MnMoS3 (P21/m)

MnMoS3 was built from TiMoS3 (P21/m) by replacing Ti by Mn.

PBEsol: plane-wave DFT (VASP), gave the structure
MACE-MPA-0: machine-learned potential, relaxed for itself
LDA: plane-wave DFT (GPAW), at the PBEsol geometry

Computing times, on virtual CPUs of a shared Intel Xeon server
Method | k-points | One run
PBEsol (VASP) | 6×10×4 | not given
LDA (GPAW) | 6×10×4 | 6.2 min on 8 CPUs
MACE-MPA-0 | n/a | under 1 s on 1 CPU
One run is the wall time to compute the 10-atom cell from scratch, at fixed geometry with those k-points, plus any analysis of its bands, orbitals and charges, which differs between methods.

The formation energy's elemental references include antiferromagnetic fcc Mn and the S8 molecule. The density of states is a broadened average over interpolated bands, and can be 20% or more from the value at the Fermi level itself. Bulk MnMoS3 was computed with parallel spins. At its relaxed geometry under PBEsol, one antiparallel start ends about 20 meV per magnetic atom lower, so the moment, gap and stability given are not the ground state's.

The crystal is monoclinic (P21/m). Its primitive cell in POSCAR format:
MnMoS3
1.0
6.6399 0 -0.3596
0 3.1371 0
-3.0302 0 8.2507
S Mn Mo
6 2 2
Direct
0.9181 0.75 0.162
0.0819 0.25 0.838
0.5341 0.75 0.825
0.4659 0.25 0.175
0.7477 0.75 0.5196
0.2523 0.25 0.4804
0.3377 0.75 0.9779
0.6623 0.25 0.0221
0.1348 0.75 0.6284
0.8652 0.25 0.3716

Property | PBEsol | MACE-MPA-0 | LDA
Formation energy (eV/atom) | −0.753 | −0.643 | n/a
Spin moment per atom (μB) | 0.37 | n/a | 0.34
Volume per atom (Å³) | 16.84 | 17.61 | n/a
Bulk modulus (GPa) | n/a | 29 | n/a
Density of states at E_F (states/eV per atom) | 0.39 | n/a | 0.49

It has no band gap in PBEsol, and the states at the Fermi level are mainly Mn d and Mo d.

At 0 K, MACE-MPA-0 finds it unstable, with imaginary vibration in a supercell of 80 atoms (down to 40i cm⁻¹).